Relaxed structures: Ga3AlP2As2

In Ga3AlP2As2, one P atom in 8 was replaced by Si, S or Sn. All runs used one cell of 32 atoms, in which the atoms and the lattice relaxed.

Ga3AlP2As2 (Fmm2), relaxed in r2SCAN:
{"group": "Fmm2", "cell": {"a": 7.865, "b": 7.867, "c": 11.13}, "sites": [["Al", "4a", 0, 0, 0.9953], ["As", "8d", 0.2496, 0, 0.125], ["Ga", "4a", 0, 0, 0.4962], ["Ga", "8b", 0.25, 0.25, 0.2542], ["P", "8c", 0, 0.2495, 0.3751]]}

Ga3AlP2As2 (Fmm2), relaxed in r2SCAN+D3(BJ)-ATM:
{"group": "Fmm2", "cell": {"a": 7.836, "b": 7.839, "c": 11.091}, "sites": [["Al", "4a", 0, 0, 0.9953], ["As", "8d", 0.2496, 0, 0.125], ["Ga", "4a", 0, 0, 0.4962], ["Ga", "8b", 0.25, 0.25, 0.2542], ["P", "8c", 0, 0.2494, 0.3751]]}

Si substituting for P in Ga3AlP2As2 (Fmm2), 1 in 8, relaxed in r2SCAN:
32
Lattice="0 7.853 0.0061 7.8866 -3.9222 5.5941 7.8866 3.9222 -5.5941" pbc="T T T"
As 5.917 3.946 -4.182
As 5.922 7.841 -4.175
Ga 9.862 1.96 -2.76
Ga 9.862 5.88 -2.752
Ga 5.919 1.968 -2.746
Ga 5.922 5.888 -2.712
P 3.943 1.96 -1.4
P 7.895 1.97 -1.402
P 11.83 1.955 -1.403
P 3.943 5.895 -1.388
P 7.895 5.888 -1.405
Si 11.83 5.897 -1.414
Ga 7.899 3.935 -0.052
Al 7.905 7.848 -0.056
Al 3.943 3.924 -0.042
Al 11.83 3.895 -0.009
Ga 11.83 7.84 -0.019
Ga 3.943 7.854 -0.03
As 1.952 -0.001 1.375
As 5.935 -0.001 1.375
As 9.856 0.024 1.412
As 1.957 3.927 1.384
As 5.929 3.927 1.384
As 9.852 3.919 1.419
Ga 5.911 -1.962 2.834
Ga 9.854 -1.954 2.848
Ga 5.912 1.958 2.842
Ga 9.852 1.966 2.882
P 7.878 -1.952 4.192
P 7.879 1.966 4.189
Ga 7.874 0.012 5.542
Al 7.869 3.926 5.538

Si substituting for P in Ga3AlP2As2 (Fmm2), 1 in 8, relaxed in PBEsol:
32
Lattice="0 7.8487 0.0041 7.864 -3.9215 5.5823 7.864 3.9215 -5.5823" pbc="T T T"
As 5.895 3.946 -4.171
As 5.904 7.835 -4.163
Ga 9.836 1.96 -2.752
Ga 5.901 1.968 -2.741
Ga 5.905 5.886 -2.704
Ga 9.834 5.879 -2.748
P 11.796 1.95 -1.397
P 3.932 1.956 -1.398
P 7.872 1.972 -1.4
P 3.932 5.895 -1.386
P 7.875 5.881 -1.403
Si 11.796 5.893 -1.405
Ga 7.88 3.933 -0.054
Al 7.885 7.844 -0.062
Al 3.932 3.922 -0.046
Al 11.796 3.894 -0.023
Ga 11.796 7.838 -0.033
Ga 3.932 7.851 -0.033
As 1.947 -0.001 1.376
As 5.917 -0.001 1.376
As 9.833 0.025 1.412
As 1.949 3.924 1.382
As 5.915 3.924 1.382
As 9.825 3.914 1.419
Ga 5.892 -1.961 2.831
Ga 9.827 -1.954 2.841
Ga 5.894 1.958 2.834
Ga 9.823 1.965 2.878
P 7.856 -1.949 4.182
P 7.853 1.96 4.179
Ga 7.848 0.011 5.528
Al 7.844 3.922 5.52

S substituting for P in Ga3AlP2As2 (Fmm2), 1 in 8, relaxed in r2SCAN:
32
Lattice="0 7.8962 0.0146 7.8857 -3.9378 5.5456 7.8857 3.9378 -5.5456" pbc="T T T"
As 5.923 3.948 -4.154
As 9.871 7.884 -4.137
Ga 9.768 5.892 -2.753
Ga 5.908 1.968 -2.728
Ga 9.844 1.963 -2.717
Ga 5.9 5.925 -2.717
P 3.943 1.968 -1.383
P 7.876 1.977 -1.382
P 11.829 1.994 -1.401
P 3.943 5.921 -1.367
P 7.872 5.915 -1.353
S 11.829 5.899 -1.377
Al 11.829 3.93 -0.055
Ga 11.829 0.1 -0.001
Al 3.943 3.939 -0.049
Ga 7.879 3.934 -0.029
Ga 3.943 7.895 -0.041
Al 7.888 7.902 -0.042
As 1.973 -0.014 1.382
As 5.913 -0.014 1.382
As 9.849 0.01 1.391
As 5.9 3.946 1.409
As 9.865 3.96 1.381
As 13.792 3.96 1.381
Ga 5.928 -1.975 2.828
Ga 9.864 -1.97 2.818
Ga 6.004 1.954 2.793
Ga 9.871 1.988 2.829
P 7.895 -1.961 4.163
P 7.9 1.977 4.193
Ga 7.892 -0.004 5.516
Al 7.883 3.964 5.504

S substituting for P in Ga3AlP2As2 (Fmm2), 1 in 8, relaxed in PBEsol:
32
Lattice="0 7.8818 0.0103 7.8693 -3.9335 5.5375 7.8693 3.9335 -5.5375" pbc="T T T"
As 5.912 3.939 -4.148
As 9.851 7.872 -4.133
Ga 5.895 1.963 -2.721
Ga 9.821 1.961 -2.711
Ga 5.887 5.916 -2.716
Ga 9.751 5.887 -2.742
P 3.935 1.961 -1.384
P 7.858 1.976 -1.382
P 11.804 1.984 -1.404
P 3.935 5.914 -1.371
P 7.85 5.9 -1.355
S 11.804 5.904 -1.377
Al 3.935 3.933 -0.058
Al 11.804 3.926 -0.061
Ga 11.804 0.095 -0.002
Ga 7.86 3.926 -0.034
Ga 3.935 7.881 -0.047
Al 7.867 7.888 -0.049
As 1.973 -0.014 1.384
As 5.896 -0.014 1.384
As 9.826 0.006 1.39
As 5.888 3.938 1.405
As 9.841 3.951 1.376
As 13.767 3.951 1.376
Ga 5.917 -1.973 2.826
Ga 9.844 -1.97 2.816
Ga 5.988 1.953 2.795
Ga 9.852 1.982 2.822
P 7.88 -1.957 4.155
P 7.889 1.967 4.183
Ga 7.879 -0.007 5.504
Al 7.872 3.955 5.488

Sn substituting for P in Ga3AlP2As2 (Fmm2), 1 in 8, relaxed in r2SCAN:
32
Lattice="0 7.8923 0.0051 7.9409 -3.9425 5.6239 7.9409 3.9425 -5.6239" pbc="T T T"
As 5.977 3.987 -4.168
As 5.984 7.864 -4.161
Ga 9.8 5.908 -2.883
Ga 5.955 1.981 -2.754
Ga 9.914 1.971 -2.781
Ga 5.966 5.92 -2.681
P 3.97 1.972 -1.404
P 7.951 1.981 -1.411
P 11.911 1.968 -1.426
P 3.97 5.924 -1.384
P 7.949 5.92 -1.412
Sn 11.911 5.909 -1.435
Ga 7.973 3.96 -0.066
Al 7.981 7.886 -0.071
Al 3.97 3.943 -0.045
Ga 3.97 7.896 -0.037
Ga 11.911 0.103 0.079
Al 11.911 3.788 0.106
As 1.946 -0.028 1.343
As 5.995 -0.028 1.343
As 1.953 3.968 1.356
As 5.988 3.968 1.356
As 9.905 0.045 1.456
As 9.898 3.921 1.463
Ga 6.082 1.965 2.741
Ga 5.968 -1.971 2.842
Ga 9.927 -1.962 2.87
Ga 9.916 1.977 2.942
P 7.931 -1.961 4.213
P 7.933 1.977 4.212
Ga 7.909 0.018 5.558
Al 7.901 3.943 5.553

Sn substituting for P in Ga3AlP2As2 (Fmm2), 1 in 8, relaxed in PBEsol:
32
Lattice="0 7.8762 0.0061 7.9205 -3.9338 5.6169 7.9205 3.9338 -5.6169" pbc="T T T"
As 5.961 3.984 -4.158
As 5.972 7.846 -4.151
Ga 9.778 5.893 -2.886
Ga 5.939 1.978 -2.751
Ga 9.889 1.966 -2.774
Ga 5.953 5.909 -2.669
P 3.96 1.965 -1.404
P 7.929 1.981 -1.41
P 11.881 1.96 -1.426
P 3.96 5.915 -1.381
P 7.938 5.905 -1.41
Sn 11.881 5.898 -1.428
Ga 7.956 3.953 -0.068
Al 7.965 7.87 -0.074
Al 3.96 3.935 -0.048
Ga 3.96 7.879 -0.038
Ga 11.881 0.105 0.08
Al 11.881 3.779 0.105
As 1.942 -0.032 1.339
As 5.979 -0.032 1.339
As 1.945 3.962 1.354
As 5.975 3.962 1.354
As 9.88 0.05 1.459
As 9.869 3.912 1.466
Ga 6.063 1.959 2.73
Ga 5.952 -1.968 2.843
Ga 9.902 -1.956 2.866
Ga 9.887 1.975 2.948
P 7.912 -1.953 4.207
P 7.903 1.971 4.207
Ga 7.885 0.019 5.549
Al 7.876 3.936 5.543

Sn substituting for P in Ga3AlP2As2 (Fmm2), 1 in 8, relaxed in r2SCAN+D3(BJ)-ATM:
32
Lattice="0 7.8625 0.0054 7.9117 -3.9274 5.6037 7.9117 3.9274 -5.6037" pbc="T T T"
As 5.955 3.973 -4.152
As 5.962 7.834 -4.145
Ga 9.764 5.885 -2.874
Ga 9.878 1.963 -2.771
Ga 5.933 1.974 -2.744
Ga 5.944 5.898 -2.67
P 3.956 1.964 -1.4
P 7.922 1.974 -1.406
P 11.868 1.96 -1.422
P 3.956 5.903 -1.379
P 7.921 5.897 -1.406
Sn 11.868 5.887 -1.429
Ga 7.945 3.945 -0.066
Al 7.953 7.856 -0.07
Al 3.956 3.928 -0.045
Ga 3.956 7.866 -0.037
Ga 11.868 0.103 0.08
Al 11.868 3.773 0.106
As 1.939 -0.029 1.337
As 5.973 -0.029 1.337
As 1.945 3.954 1.35
As 5.966 3.954 1.35
As 9.868 0.046 1.452
As 9.861 3.907 1.459
Ga 6.059 1.957 2.729
Ga 5.946 -1.964 2.833
Ga 9.89 -1.954 2.86
Ga 9.879 1.971 2.934
P 7.902 -1.953 4.198
P 7.902 1.97 4.197
Ga 7.879 0.018 5.538
Al 7.87 3.929 5.533
